TiNi3Al2 (P-3m1)

The starting structure is that of NiAl (Pm-3m), with 1/3 of the Al replaced by Ti in one ordered arrangement.

Method
PBEsol: plane-wave DFT (VASP), gave the structure
PET-OMat-S: machine-learned potential, relaxed for itself

Computing times, on virtual CPUs of a shared server
Method | k-points | One run
PBEsol (VASP) | 11×11×8 | 1.7 min on 1 CPU
PET-OMat-S | n/a | under 1 s on 1 CPU
One run is the wall time to compute the 6-atom cell from scratch, at fixed geometry with those k-points, plus any analysis of its bands, orbitals and charges, which differs between methods.

The density of states is a broadened average over interpolated bands, and can be 20% or more from the value at the Fermi level itself. The properties listed below are for a state with no moment on Ni.

Properties
Method | Formation energy (eV/atom) | Volume per atom (Å³) | Bulk modulus (GPa) | Density of states at E_F (states/eV per atom)
PBEsol | −0.648 | 12.15 | n/a | 0.39
PET-OMat-S | −0.605 | 12.53 | 159 | n/a

It has no band gap in PBEsol, and the states at the Fermi level are mainly Ni d and Ti d.

Stability
At 0 K, PET-OMat-S finds no imaginary vibration in a supercell of 48 atoms.

Structure
The crystal is trigonal (P-3m1). Its primitive cell in extended XYZ format, in Å:
6
Lattice="4.0947 0 0 -2.0473 3.5461 0 0 0 5.021" pbc="T T T"
Al 0 2.364 0.802
Al 2.047 1.182 4.219
Ti 0 0 2.51
Ni 0 2.364 3.3
Ni 2.047 1.182 1.721
Ni 0 0 0